Monoclinic Co3Cu from first principles

The starting structure is that of Co (Fm-3m), with 1/4 of the Co replaced by Cu in one ordered arrangement.

How was it computed?
We optimised the atoms and lattice with plane-wave PBE in GPAW, keeping the symmetry. For comparison we relaxed it with the machine-learned potential MACE-MPA-0.

Computing times, on virtual CPUs of a shared server
Method | k-points | One run
PBE (GPAW) | 15×15×9 | 12 min on 8 CPUs
MACE-MPA-0 | n/a | under 1 s on 1 CPU
One run is the wall time to compute the 4-atom cell from scratch, at fixed geometry with those k-points, plus any analysis of its bands, orbitals and charges, which differs between methods.

The density of states is a broadened average over interpolated bands, and can be 20% or more from the value at the Fermi level itself. The Fermi velocity is from interpolated bands, which at times puts it 10 to 20% too low. The spins were started parallel, and another order may lie lower. The k-mesh alone can make changes of about 3% in the density of states, so its trend here is hardly resolved.

Where are the atoms?
The crystal is monoclinic (C2/m). Its primitive cell in fractional coordinates:
a, b, c = 4.369, 4.369, 4.355 Å; α, β, γ = 99.89°, 99.89°, 33.28°
Co 0 0 0
Co 0.7452 0.7452 0.2423
Co 0.2548 0.2548 0.7577
Cu 0.5 0.5 0.5

What does the calculation predict?
Property | PBE | MACE-MPA-0
Formation energy (eV/atom) | 0.105 | 0.102
Spin moment per atom (μB) | 1.24 | n/a
Volume per atom (Å³) | 11.22 | 11.20
Bulk modulus (GPa) | n/a | 184
Density of states at E_F (states/eV per atom) | 1.01 | n/a
Mean Fermi velocity (10⁵ m/s) | 2.8 | n/a

It has no band gap in PBE, and the states at the Fermi level are mainly Co d.

What is known of its stability?
At 0 K, MACE-MPA-0 finds no imaginary vibration in a supercell of 32 atoms. In PBE it is unstable against its elements.